Crystal record: Ag12Ga3Au (Fmm2)

Ag12Ga3Au was modelled from Ag3In (Pmmn) by replacing 25% of the In by Au in an ordered pattern, then replacing In by Ga.

Method
The geometry is from r2SCAN (our DFT code, 500 eV cutoff) under symmetry constraints. Values from PBEsol (our DFT code) and the machine-learned potential PET-MAD-S 1.6 follow a separate relaxation.

Computing times, on virtual CPUs of a shared AMD EPYC server
Method | k-points | One run
r2SCAN (our DFT code) | 6×6×6 | 2.2 min on 2 CPUs
r2SCAN (VASP) | 6×6×6 | not given
PBEsol (our DFT code) | 6×6×6 | 3.3 min on 1 CPU
r2SCAN (our DFT code, second run) | 6×6×6 | 1.7 min on 2 CPUs
HSE06 (our DFT code) | 6×6×6 | 2.4 min on 16 CPUs
PET-MAD-S 1.6 | n/a | under 1 s on 1 CPU
One run is the wall time to compute the 16-atom cell from scratch, at fixed geometry with those k-points, plus any analysis of its bands, orbitals and charges, which differs between methods.

The density of states is a broadened average over interpolated bands, and can be 20% or more from the value at the Fermi level itself. A review of the runs doubts the density of states, as the average over energy may be far from the value at the Fermi level itself, and can even change the other way.

Properties
Property | r2SCAN | PBEsol | PET-MAD-S 1.6
Formation energy (eV/atom) | −0.006 | −0.043 | 0.003
Volume per atom (Å³) | 17.01 | 16.46 | 17.05
Bulk modulus (GPa) | n/a | n/a | 85
Density of states within 0.4 eV of E_F (states/eV per atom) | 0.28 | 0.29 | n/a

It has no band gap in r2SCAN. It has none in HSE06 either.

Stability
At 0 K, PET-MAD-S 1.6 finds no imaginary vibration in a supercell of 64 atoms.

Structure
The crystal is orthorhombic (Fmm2). Its primitive cell in POSCAR format:
Ag12Ga3Au
1.0
-4.7008 0 -4.9889
4.7008 0 -4.9889
4.7008 -5.8038 0
Ag Au Ga
12 1 3
Direct
0.4188 0.4213 0.4975
0.9213 0.9188 0.5025
0.5786 0.5841 0
0.0841 0.0786 0
0.2897 0.0408 0.7489
0.79 0.5416 0.7484
0.7103 0.9574 0.7489
0.2063 0.4614 0.7489
0.0416 0.29 0.2516
0.5408 0.7897 0.2511
0.4574 0.2103 0.2511
0.9614 0.7063 0.2511
0.6642 0.1642 0
0.1597 0.6597 0
0.3378 0.8378 0.5
0.8378 0.3378 0.5